Relaxed structures: PbSe

The amount of Hf in PbSe was varied, by putting it in place of one Pb atom in cells of 54, 32 and 16 atoms. In each cell the atoms and the lattice relaxed.

Hf substituting for Pb in PbSe (Fm-3m), 3.7% Hf, spin-polarized, relaxed in r2SCAN (our DFT code):
{"group": "Fm-3m", "cell": {"a": 18.491}, "sites": [["Hf", "4a", 0, 0, 0], ["Pb", "24e", 0, 0, 0.3347], ["Pb", "32f", 0.1671, 0.1671, 0.3329], ["Pb", "48h", 0, 0.1669, 0.1669], ["Se", "4b", 0, 0, 0.5], ["Se", "24e", 0, 0, 0.1475], ["Se", "32f", 0.1664, 0.1664, 0.1664], ["Se", "48i", 0, 0.1666, 0.3334]]}

Hf substituting for Pb in PbSe (Fm-3m), 3.7% Hf, spin-polarized, relaxed in PBEsol (our DFT code):
{"group": "Fm-3m", "cell": {"a": 18.255}, "sites": [["Hf", "4a", 0, 0, 0], ["Pb", "24e", 0, 0, 0.3334], ["Pb", "32f", 0.1672, 0.1672, 0.3328], ["Pb", "48h", 0, 0.167, 0.167], ["Se", "4b", 0, 0, 0.5], ["Se", "24e", 0, 0, 0.1485], ["Se", "32f", 0.1663, 0.1663, 0.1663], ["Se", "48i", 0, 0.1664, 0.3336]]}

Hf substituting for Pb in PbSe (Fm-3m), 6.25% Hf, spin-polarized, relaxed in r2SCAN (our DFT code):
{"group": "Im-3m", "cell": {"a": 12.317}, "sites": [["Hf", "2a", 0, 0, 0], ["Pb", "6b", 0, 0, 0.5], ["Pb", "24h", 0, 0.25, 0.25], ["Se", "8c", 0.25, 0.25, 0.25], ["Se", "12d", 0, 0.25, 0.5], ["Se", "12e", 0, 0, 0.2218]]}

Hf substituting for Pb in PbSe (Fm-3m), 6.25% Hf, spin-polarized, relaxed in PBEsol (our DFT code):
{"group": "Im-3m", "cell": {"a": 12.162}, "sites": [["Hf", "2a", 0, 0, 0], ["Pb", "6b", 0, 0, 0.5], ["Pb", "24h", 0, 0.2498, 0.2498], ["Se", "8c", 0.25, 0.25, 0.25], ["Se", "12d", 0, 0.25, 0.5], ["Se", "12e", 0, 0, 0.2233]]}

Hf substituting for Pb in PbSe (Fm-3m), 12.5% Hf, relaxed in r2SCAN (our DFT code):
16
Lattice="-0.0666 6.0026 6.0026 6.0281 -0.2653 6.2018 6.0281 6.2018 -0.2653" pbc="T T T"
Se 6.048 6.109 2.434
Pb 3.06 5.997 2.948
Pb 9.01 5.956 2.926
Se 3.007 3.001 3.01
Se 6.036 9.529 5.681
Pb 3.06 2.939 6.006
Pb 9.01 2.918 5.965
Se 2.781 6.021 6.029
Se 9.325 5.985 5.994
Hf 12.013 5.967 5.976
Se 6.048 2.425 6.118
Pb 5.716 6.428 6.436
Pb 5.868 8.673 8.681
Pb 12.003 8.822 8.831
Se 8.972 8.957 8.965
Se 6.036 5.672 9.537

Hf substituting for Pb in PbSe (Fm-3m), 12.5% Hf, relaxed in PBEsol (our DFT code):
16
Lattice="-0.113 5.9768 5.9768 5.9753 -0.1929 6.0567 5.9753 6.0567 -0.1929" pbc="T T T"
Se 5.996 5.939 2.492
Pb 3.013 5.994 2.907
Se 2.942 2.975 2.983
Se 5.978 9.361 5.689
Se 5.996 2.483 5.947
Se 2.657 5.929 5.938
Se 9.24 5.888 5.896
Hf 11.911 5.89 5.898
Pb 2.9 9.022 5.874
Pb 3.013 2.898 6.002
Pb 5.529 6.4 6.409
Pb 5.77 8.713 8.721
Pb 11.868 8.739 8.748
Pb 8.875 11.922 8.837
Se 8.851 8.879 8.887
Se 5.978 5.681 9.369

Hf substituting for Pb in PbSe (Fm-3m), 12.5% Hf, relaxed in LDA (GPAW):
16
Lattice="-0.057 5.8537 5.8537 5.9024 -0.2156 6.013 5.9024 6.013 -0.2156" pbc="T T T"
Se 5.913 5.868 2.453
Se 2.939 2.913 2.922
Pb 2.979 5.903 2.864
Pb 8.843 5.877 2.852
Se 5.9 9.213 5.567
Se 9.097 5.835 5.843
Hf 11.774 5.82 5.828
Se 5.913 2.445 5.876
Pb 8.843 2.843 5.885
Pb 2.979 2.856 5.911
Se 2.707 5.859 5.868
Pb 5.656 6.229 6.237
Pb 5.802 8.546 8.554
Pb 11.767 8.61 8.619
Se 8.788 8.731 8.74
Se 5.9 5.558 9.221

Hf substituting for Pb in PbSe (Fm-3m), 12.5% Hf, relaxed in TPSS (VASP):
16
Lattice="-0.1221 6.0892 6.0892 6.0716 -0.158 6.1249 6.0716 6.1249 -0.158" pbc="T T T"
Se 6.104 6.021 2.534
Pb 3.064 6.105 2.947
Se 2.967 3.043 3.052
Se 6.091 9.506 5.82
Se 6.104 2.526 6.03
Se 2.654 5.999 6.007
Se 9.431 5.965 5.973
Hf 12.104 5.991 5.999
Pb 2.97 9.127 6.037
Pb 3.064 2.939 6.113
Pb 5.523 6.572 6.58
Pb 5.83 8.908 8.916
Pb 12.045 8.906 8.915
Pb 2.97 6.029 9.135
Se 8.988 9.045 9.054
Se 6.091 5.812 9.514
